Computed properties of YNbSe4 (P-6m2)

This crystal was modelled from ScNbTe4 (P-6m2; itself made from WSe2 by substitution) by replacing Te by Se, then replacing Sc by Y.

The geometry is from PBE+D3(BJ) (our DFT code, 420 eV cutoff) under symmetry constraints. Values from LDA (GPAW) follow a separate relaxation.

Computing times, on virtual CPUs of a shared Intel Xeon (Granite Rapids) server
Method | k-points | One run
PBE+D3(BJ) (our DFT code) | 12×12×3 | 66 s on 1 CPU
LDA (GPAW) | 12×12×3 | not given
TPSS (VASP) | 12×12×3 | not given
One run is the wall time to compute the 6-atom cell from scratch, at fixed geometry with those k-points, plus any analysis of its bands, orbitals and charges, which differs between methods.

The density of states is a broadened average over interpolated bands, and can be 20% or more from the value at the Fermi level itself.

Hexagonal, P-6m2 (No. 187), with a = 3.565 Å, c = 13.014 Å
Y 1f (2/3, 1/3, 1/2)
Nb 1c (1/3, 2/3, 0)
Se 2h (1/3, 2/3, 0.3523), 2i (2/3, 1/3, 0.1258)

At 0 K, PBE+D3(BJ) finds almost no stiffness against one strain, though PBE+D3(BJ) in the program VASP finds no imaginary vibration at the zone centre.

Formation energy (eV/atom): PBE+D3(BJ) gives −0.904, LDA gives −0.930
Volume per atom (Å³): PBE+D3(BJ) gives 23.87, LDA gives 23.00
Density of states at E_F (states/eV per atom): PBE+D3(BJ) gives 1.14, LDA gives 1.12
Highest phonon at Γ (cm⁻¹): PBE+D3(BJ) gives 256

It has no band gap in PBE+D3(BJ), and the states at the Fermi level are mainly Se p and Nb d.